Relaxed structures: Zn2CdHg3Te6

Films of Zn2CdHg3Te6 with (010) faces were cut to different thicknesses. Each has the bulk's composition, and bare surfaces. Indices refer to the conventional cell of the ordered crystal (Cm). On the hexagonal axes of the simpler crystal in which Cd, Hg and Zn aren't told apart, (010) is of the type {11-20}. The in-plane lattice was held at the bulk's, and all atoms relaxed.

Zn2CdHg3Te6 (Cm), relaxed in LDA (SIESTA):
{"group": "Cm", "cell": {"a": 7.736, "b": 13.392, "c": 7.322, "beta": 90.0}, "sites": [["Cd", "2a", 0.4933, 0.5, 0.9965], ["Hg", "2a", 0.3325, 0, 0.5015], ["Hg", "4b", 0.0036, 0.3305, 0.9964], ["Te", "2a", 0.3318, 0, 0.1185], ["Te", "2a", 0.4845, 0.5, 0.6164], ["Te", "4b", 0.0076, 0.3257, 0.6153], ["Te", "4b", 0.3342, 0.3337, 0.1435], ["Zn", "4b", 0.3336, 0.3338, 0.5033]]}

The (010) surface of Zn2CdHg3Te6 (Cm), 6.7 Å film, relaxed in r2SCAN (VASP):
12
Lattice="7.4602 -0.0013 0 -0.003 7.8293 0 0 0 17.7092" pbc="T T F"
Te 6.287 1.463 6.379
Te 2.838 6.449 6.37
Hg 0.211 7 7.004
Zn 3.904 0.842 7.15
Cd 7.28 2.431 8.855
Te 2.736 2.465 8.855
Te 6.496 5.199 8.855
Hg 3.615 5.365 8.855
Zn 3.904 0.842 10.559
Hg 0.211 7 10.705
Te 6.287 1.463 11.33
Te 2.838 6.449 11.34

The (010) surface of Zn2CdHg3Te6 (Cm), 6.7 Å film, relaxed in PBEsol (VASP):
12
Lattice="7.3941 0.001 0 -0.0005 7.7625 0 0 0 17.7092" pbc="T T F"
Te 6.24 1.458 6.396
Te 2.813 6.399 6.394
Hg 0.202 6.93 7.034
Zn 3.871 0.844 7.178
Cd 7.225 2.395 8.855
Te 2.708 2.479 8.855
Te 6.435 5.136 8.855
Hg 3.588 5.31 8.855
Zn 3.871 0.844 10.531
Hg 0.202 6.93 10.675
Te 6.24 1.458 11.313
Te 2.813 6.399 11.315

The (010) surface of Zn2CdHg3Te6 (Cm), 6.7 Å film, relaxed in LDA (SIESTA):
12
Lattice="7.3217 0.0003 0 -0.0012 7.7366 0 0 0 17.7092" pbc="T T F"
Te 6.195 1.479 6.401
Te 2.787 6.354 6.404
Hg 0.201 6.934 7.088
Zn 3.84 0.822 7.208
Cd 7.139 2.366 8.855
Te 2.67 2.484 8.855
Te 6.368 5.112 8.855
Hg 3.531 5.282 8.855
Zn 3.84 0.822 10.501
Hg 0.201 6.934 10.621
Te 6.195 1.479 11.308
Te 2.787 6.354 11.305

The (010) surface of Zn2CdHg3Te6 (Cm), 13.4 Å film, relaxed in r2SCAN (VASP):
24
Lattice="7.4602 -0.0013 0 -0.003 7.8293 0 0 0 24.4235" pbc="T T F"
Te 6.334 1.436 6.241
Te 2.878 6.521 6.393
Hg 0.242 7.015 7.045
Zn 3.996 0.886 7.179
Cd 7.4 2.491 8.622
Te 6.532 5.189 8.825
Hg 3.665 5.281 8.79
Te 2.801 2.481 8.874
Te 6.329 1.3 10.986
Zn 3.662 1.28 11.109
Hg 7.421 6.512 11.186
Te 2.809 6.573 11.208
Hg 7.422 2.598 13.238
Te 2.811 2.659 13.216
Zn 3.661 5.195 13.315
Te 6.327 5.215 13.438
Te 2.799 6.396 15.55
Te 6.534 1.274 15.599
Hg 3.667 1.367 15.633
Cd 7.399 6.406 15.802
Zn 3.994 4.801 17.244
Hg 0.244 3.1 17.378
Te 2.879 2.607 18.031
Te 6.332 5.35 18.183

The (010) surface of Zn2CdHg3Te6 (Cm), 13.4 Å film, relaxed in PBEsol (VASP):
24
Lattice="7.3941 0.001 0 -0.0005 7.7625 0 0 0 24.4235" pbc="T T F"
Te 6.281 1.429 6.292
Te 2.854 6.451 6.444
Hg 0.239 6.95 7.091
Zn 3.961 0.867 7.239
Cd 7.335 2.464 8.66
Hg 3.642 5.226 8.826
Te 2.771 2.473 8.908
Te 6.476 5.14 8.856
Te 6.275 1.302 11.005
Zn 3.627 1.282 11.12
Te 2.785 6.525 11.207
Hg 7.359 6.474 11.183
Te 2.786 2.644 13.217
Hg 7.359 2.592 13.24
Zn 3.626 5.164 13.304
Te 6.274 5.183 13.419
Te 2.771 6.354 15.516
Hg 3.642 1.344 15.597
Te 6.476 1.259 15.567
Cd 7.335 6.345 15.764
Zn 3.96 4.748 17.185
Hg 0.239 3.069 17.332
Te 2.854 2.57 17.98
Te 6.28 5.31 18.131

The (010) surface of Zn2CdHg3Te6 (Cm), 13.4 Å film, relaxed in LDA (SIESTA):
24
Lattice="7.3217 0.0003 0 -0.0012 7.7366 0 0 0 24.4235" pbc="T T F"
Te 6.234 1.438 6.327
Te 2.824 6.418 6.455
Hg 0.245 6.957 7.188
Zn 3.937 0.833 7.313
Cd 7.257 2.436 8.687
Hg 3.596 5.212 8.824
Te 2.74 2.488 8.931
Te 6.411 5.103 8.883
Te 6.223 1.3 11.02
Zn 3.577 1.283 11.122
Te 2.757 6.497 11.188
Hg 7.275 6.457 11.171
Te 2.757 2.628 13.235
Hg 7.276 2.589 13.253
Zn 3.576 5.152 13.302
Te 6.222 5.168 13.404
Te 6.411 1.235 15.54
Te 2.739 6.357 15.493
Hg 3.596 1.343 15.6
Cd 7.257 6.304 15.736
Zn 3.936 4.702 17.11
Hg 0.246 3.089 17.236
Te 2.825 2.55 17.968
Te 6.233 5.306 18.097

The (010) surface of Zn2CdHg3Te6 (Cm), 20.1 Å film, relaxed in r2SCAN (VASP):
36
Lattice="7.4602 -0.0013 0 -0.003 7.8293 0 0 0 31.1378" pbc="T T F"
Te 6.334 1.471 6.213
Te 2.902 6.519 6.392
Hg 0.267 7.06 6.972
Zn 4.01 0.889 7.17
Cd 7.412 2.503 8.604
Te 6.538 5.203 8.721
Hg 3.669 5.299 8.817
Te 2.812 2.487 8.865
Te 6.343 1.312 10.962
Zn 3.677 1.285 11.095
Hg 7.43 6.523 11.056
Te 2.816 6.58 11.223
Hg 0.002 2.6 13.217
Te 2.839 2.653 13.217
Zn 3.697 5.185 13.325
Te 6.348 5.202 13.303
Hg 3.714 1.252 15.569
Te 6.558 1.294 15.569
Te 2.826 6.35 15.569
Cd 7.451 6.458 15.569
Zn 3.697 5.185 17.813
Te 6.348 5.202 17.835
Hg 0.002 2.6 17.921
Te 2.839 2.653 17.92
Te 2.816 6.58 19.915
Zn 3.677 1.285 20.043
Hg 7.43 6.523 20.082
Te 6.343 1.312 20.176
Te 2.812 2.487 22.272
Hg 3.669 5.299 22.321
Te 6.538 5.203 22.416
Cd 7.412 2.503 22.534
Zn 4.01 0.889 23.968
Hg 0.267 7.06 24.166
Te 2.902 6.519 24.746
Te 6.334 1.471 24.924

The (010) surface of Zn2CdHg3Te6 (Cm), 20.1 Å film, relaxed in PBEsol (VASP):
36
Lattice="7.3941 0.001 0 -0.0005 7.7625 0 0 0 31.1378" pbc="T T F"
Te 6.285 1.459 6.279
Te 2.88 6.461 6.464
Hg 0.26 6.985 7.044
Zn 3.973 0.888 7.248
Cd 7.35 2.47 8.655
Te 6.483 5.147 8.78
Te 2.784 2.486 8.924
Hg 3.647 5.249 8.867
Te 6.292 1.304 10.997
Zn 3.644 1.286 11.128
Hg 7.371 6.472 11.088
Te 2.795 6.529 11.244
Te 2.811 2.63 13.243
Hg 7.391 2.584 13.239
Zn 3.658 5.144 13.334
Te 6.295 5.166 13.318
Hg 3.679 1.24 15.569
Te 6.498 1.286 15.569
Te 2.804 6.3 15.569
Cd 7.388 6.407 15.569
Zn 3.658 5.144 17.804
Te 6.295 5.166 17.819
Te 2.811 2.63 17.895
Hg 7.391 2.584 17.899
Te 2.795 6.529 19.894
Zn 3.644 1.286 20.01
Hg 7.371 6.472 20.049
Te 6.292 1.304 20.14
Te 2.784 2.486 22.214
Hg 3.647 5.249 22.271
Te 6.483 5.147 22.358
Cd 7.35 2.47 22.482
Zn 3.973 0.888 23.889
Hg 0.26 6.985 24.094
Te 2.88 6.461 24.674
Te 6.285 1.459 24.859

The (010) surface of Zn2CdHg3Te6 (Cm), 20.1 Å film, relaxed in LDA (SIESTA):
36
Lattice="7.3217 0.0003 0 -0.0012 7.7366 0 0 0 31.1378" pbc="T T F"
Te 6.242 1.471 6.338
Te 2.85 6.426 6.496
Hg 0.264 6.992 7.166
Zn 3.954 0.851 7.337
Cd 7.275 2.441 8.708
Te 6.424 5.11 8.83
Hg 3.608 5.224 8.876
Te 2.755 2.496 8.964
Te 6.24 1.299 11.035
Zn 3.594 1.278 11.147
Hg 7.29 6.455 11.105
Te 2.769 6.496 11.241
Te 2.779 2.623 13.263
Hg 7.305 2.582 13.271
Te 6.243 5.153 13.328
Zn 3.611 5.137 13.354
Hg 3.627 1.25 15.569
Te 6.43 1.266 15.569
Te 2.774 6.307 15.569
Cd 7.31 6.375 15.569
Zn 3.611 5.137 17.784
Te 6.243 5.153 17.809
Te 2.779 2.623 17.875
Hg 7.305 2.582 17.867
Te 2.769 6.496 19.896
Zn 3.594 1.278 19.99
Hg 7.29 6.455 20.033
Te 6.24 1.299 20.103
Te 2.755 2.496 22.174
Te 6.424 5.11 22.307
Hg 3.608 5.224 22.262
Cd 7.275 2.441 22.429
Zn 3.954 0.851 23.801
Hg 0.264 6.992 23.971
Te 2.85 6.426 24.642
Te 6.242 1.471 24.8
